Relaxed structures: MgLa3Bi5

In MgLa3Bi5, one Mg atom in 4 was replaced by Mn, Cu or Cd. All runs used one cell of 36 atoms, in which the atoms and the lattice relaxed.

MgLa3Bi5 (P63/mcm), relaxed in PBEsol (our DFT code):
{"group": "P6_3/mcm", "cell": {"a": 9.709, "c": 6.503}, "sites": [["Bi", "4d", "1/3", "2/3", 0], ["Bi", "6g", 0, 0.2677, 0.75], ["La", "6g", 0, 0.3808, 0.25], ["Mg", "2b", 0, 0, 0]]}

MgLa3Bi5 (P63/mcm), relaxed in HSE06 (our DFT code):
{"group": "P6_3/mcm", "cell": {"a": 9.814, "c": 6.558}, "sites": [["Bi", "4d", "1/3", "2/3", 0], ["Bi", "6g", 0, 0.2653, 0.75], ["La", "6g", 0, 0.3801, 0.25], ["Mg", "2b", 0, 0, 0]]}

MgLa3Bi5 (P63/mcm), relaxed in LDA (CP2K):
{"group": "P6_3/mcm", "cell": {"a": 9.687, "c": 6.492}, "sites": [["Bi", "4d", "1/3", "2/3", 0], ["Bi", "6g", 0, 0.2675, 0.75], ["La", "6g", 0, 0.3804, 0.25], ["Mg", "2b", 0, 0, 0]]}

Mn substituting for Mg in MgLa3Bi5 (P63/mcm), 1 in 4, spin-polarized, relaxed in PBEsol (our DFT code):
{"group": "P-31m", "cell": {"a": 9.679, "c": 12.983}, "sites": [["Bi", "2c", "1/3", "2/3", 0], ["Bi", "2d", "1/3", "2/3", 0.5], ["Bi", "4h", "1/3", "2/3", 0.2489], ["Bi", "6k", 0, 0.256, 0.8828], ["Bi", "6k", 0, 0.2685, 0.375], ["La", "6k", 0, 0.3787, 0.625], ["La", "6k", 0, 0.383, 0.1267], ["Mg", "1b", 0, 0, 0.5], ["Mg", "2e", 0, 0, 0.2504], ["Mn", "1a", 0, 0, 0]]}

Mn substituting for Mg in MgLa3Bi5 (P63/mcm), 1 in 4, spin-polarized, relaxed in r2SCAN (our DFT code):
{"group": "P-31m", "cell": {"a": 9.833, "c": 13.189}, "sites": [["Bi", "2c", "1/3", "2/3", 0], ["Bi", "2d", "1/3", "2/3", 0.5], ["Bi", "4h", "1/3", "2/3", 0.2488], ["Bi", "6k", 0, 0.2556, 0.8809], ["Bi", "6k", 0, 0.2649, 0.3749], ["La", "6k", 0, 0.3779, 0.6241], ["La", "6k", 0, 0.3807, 0.1264], ["Mg", "1b", 0, 0, 0.5], ["Mg", "2e", 0, 0, 0.2511], ["Mn", "1a", 0, 0, 0]]}

Cu substituting for Mg in MgLa3Bi5 (P63/mcm), 1 in 4, relaxed in PBEsol (our DFT code):
{"group": "P-31m", "cell": {"a": 9.682, "c": 12.972}, "sites": [["Bi", "2c", "1/3", "2/3", 0], ["Bi", "2d", "1/3", "2/3", 0.5], ["Bi", "4h", "1/3", "2/3", 0.2488], ["Bi", "6k", 0, 0.2595, 0.8824], ["Bi", "6k", 0, 0.2677, 0.3744], ["Cu", "1a", 0, 0, 0], ["La", "6k", 0, 0.3796, 0.6249], ["La", "6k", 0, 0.3823, 0.1256], ["Mg", "1b", 0, 0, 0.5], ["Mg", "2e", 0, 0, 0.2458]]}

Cu substituting for Mg in MgLa3Bi5 (P63/mcm), 1 in 4, relaxed in r2SCAN (our DFT code):
{"group": "P-31m", "cell": {"a": 9.823, "c": 13.182}, "sites": [["Bi", "2c", "1/3", "2/3", 0], ["Bi", "2d", "1/3", "2/3", 0.5], ["Bi", "4h", "1/3", "2/3", 0.2485], ["Bi", "6k", 0, 0.2554, 0.8829], ["Bi", "6k", 0, 0.2642, 0.374], ["Cu", "1a", 0, 0, 0], ["La", "6k", 0, 0.3781, 0.6237], ["La", "6k", 0, 0.3808, 0.1254], ["Mg", "1b", 0, 0, 0.5], ["Mg", "2e", 0, 0, 0.2473]]}

Cd substituting for Mg in MgLa3Bi5 (P63/mcm), 1 in 4, relaxed in PBEsol (our DFT code):
{"group": "P-31m", "cell": {"a": 9.714, "c": 13.019}, "sites": [["Bi", "2c", "1/3", "2/3", 0], ["Bi", "2d", "1/3", "2/3", 0.5], ["Bi", "4h", "1/3", "2/3", 0.2497], ["Bi", "6k", 0, 0.2676, 0.3748], ["Bi", "6k", 0, 0.2712, 0.8735], ["Cd", "1a", 0, 0, 0], ["La", "6k", 0, 0.379, 0.1243], ["La", "6k", 0, 0.3809, 0.6244], ["Mg", "1b", 0, 0, 0.5], ["Mg", "2e", 0, 0, 0.2489]]}

Cd substituting for Mg in MgLa3Bi5 (P63/mcm), 1 in 4, relaxed in r2SCAN (our DFT code):
{"group": "P-31m", "cell": {"a": 9.856, "c": 13.217}, "sites": [["Bi", "2c", "1/3", "2/3", 0], ["Bi", "2d", "1/3", "2/3", 0.5], ["Bi", "4h", "1/3", "2/3", 0.2497], ["Bi", "6k", 0, 0.2641, 0.3749], ["Bi", "6k", 0, 0.268, 0.8732], ["Cd", "1a", 0, 0, 0], ["La", "6k", 0, 0.3784, 0.1243], ["La", "6k", 0, 0.3798, 0.6243], ["Mg", "1b", 0, 0, 0.5], ["Mg", "2e", 0, 0, 0.2496]]}

Cd substituting for Mg in MgLa3Bi5 (P63/mcm), 1 in 4, relaxed in HSE06 (our DFT code):
{"group": "P-31m", "cell": {"a": 9.823, "c": 13.143}, "sites": [["Bi", "2c", "1/3", "2/3", 0], ["Bi", "2d", "1/3", "2/3", 0.5], ["Bi", "4h", "1/3", "2/3", 0.2498], ["Bi", "6k", 0, 0.2651, 0.3748], ["Bi", "6k", 0, 0.2691, 0.8732], ["Cd", "1a", 0, 0, 0], ["La", "6k", 0, 0.3786, 0.1243], ["La", "6k", 0, 0.38, 0.6242], ["Mg", "1b", 0, 0, 0.5], ["Mg", "2e", 0, 0, 0.2496]]}

Cd substituting for Mg in MgLa3Bi5 (P63/mcm), 1 in 4, relaxed in LDA (CP2K):
{"group": "P-31m", "cell": {"a": 9.691, "c": 12.988}, "sites": [["Bi", "2c", "1/3", "2/3", 0], ["Bi", "2d", "1/3", "2/3", 0.5], ["Bi", "4h", "1/3", "2/3", 0.2497], ["Bi", "6k", 0, 0.2672, 0.3747], ["Bi", "6k", 0, 0.2703, 0.8743], ["Cd", "1a", 0, 0, 0], ["La", "6k", 0, 0.3789, 0.1245], ["La", "6k", 0, 0.3803, 0.6244], ["Mg", "1b", 0, 0, 0.5], ["Mg", "2e", 0, 0, 0.2474]]}
